Relaxed structures: In3Ga5Te3Se5

One point defect at a time was put into In3Ga5Te3Se5: In-on-Ga antisite (site 2 of 5); Se vacancy (site 1 of 5). The perfect cell has 48 atoms. Its lattice was held, and the atoms relaxed.

A neutral In-on-Ga antisite (site 2 of 5) in In3Ga5Te3Se5 (P3m1), 48-atom cell, relaxed in PBE+D3(BJ) (GPAW):
{"group": "P31m", "cell": {"a": 6.889, "c": 32.895}, "sites": [["Ga", "1a", 0, 0, 0.7982], ["Ga", "2b", "1/3", "2/3", 0.7199], ["Ga", "2b", "1/3", "2/3", 0.795], ["Ga", "3c", 0, 0.3332, 0.0408], ["Ga", "3c", 0, 0.3334, 0.9663], ["Ga", "3c", 0, 0.6667, 0.1978], ["In", "1a", 0, 0, 0.7193], ["In", "3c", 0, 0.3336, 0.5436], ["In", "3c", 0, 0.3336, 0.4595], ["In", "3c", 0, 0.6667, 0.2771], ["Se", "1a", 0, 0, 0.0738], ["Se", "2b", "1/3", "2/3", 0.0738], ["Se", "3c", 0, 0.3333, 0.1645], ["Se", "3c", 0, 0.3375, 0.8292], ["Se", "3c", 0, 0.3527, 0.6847], ["Se", "3c", 0, 0.6669, 0.4194], ["Te", "1a", 0, 0, 0.9261], ["Te", "2b", "1/3", "2/3", 0.9261], ["Te", "3c", 0, 0.3334, 0.325], ["Te", "3c", 0, 0.6673, 0.5914]]}

A neutral Se vacancy (site 1 of 5) in In3Ga5Te3Se5 (P3m1), 48-atom cell, relaxed in PBE+D3(BJ) (GPAW):
47
Lattice="0 3.4444 5.9658 0 3.4444 -5.9658 -32.8947 0 0" pbc="T T T"
Te -30.419 2.321 -3.971
Se -2.388 2.323 -3.974
Ga -23.765 5.52 -2.255
Se -22.512 3.398 -2.06
Te -19.549 1.185 -1.954
Se -13.892 1.209 -2
In -9.149 1.187 -1.983
Ga -6.537 1.185 -1.983
Se -27.163 3.441 -1.983
Ga -31.745 3.468 -1.982
In -18.002 3.502 -1.977
In -15.224 3.5 -1.98
Te -10.723 3.485 -1.985
Se -5.438 3.482 -1.985
Ga -1.304 3.47 -1.983
Ga -26.213 5.758 -1.945
Ga -31.739 0.028 0.004
Se -27.206 0.021 0.004
In -17.925 0.044 0.004
In -15.161 0.042 0.004
Te -10.73 0.04 0.004
Se -5.434 0.038 0.004
Ga -1.3 0.028 0.004
Ga -23.29 1.467 0.004
Te -30.41 2.324 0.004
Ga -25.8 2.339 0.004
Se -2.393 2.322 0.004
Se -13.875 4.624 0.004
In -9.147 4.635 0.004
Ga -6.535 4.632 0.004
Te -19.579 4.677 0.004
Te -19.549 1.185 1.961
Se -13.892 1.209 2.007
In -9.149 1.187 1.99
Ga -6.537 1.185 1.991
Se -27.163 3.441 1.99
Ga -31.745 3.468 1.99
In -18.002 3.502 1.984
In -15.224 3.5 1.987
Te -10.723 3.485 1.992
Se -5.438 3.482 1.993
Ga -1.304 3.47 1.99
Ga -26.213 5.758 1.953
Se -22.512 3.398 2.067
Ga -23.765 5.52 2.263
Te -30.419 2.321 3.978
Se -2.388 2.323 3.982
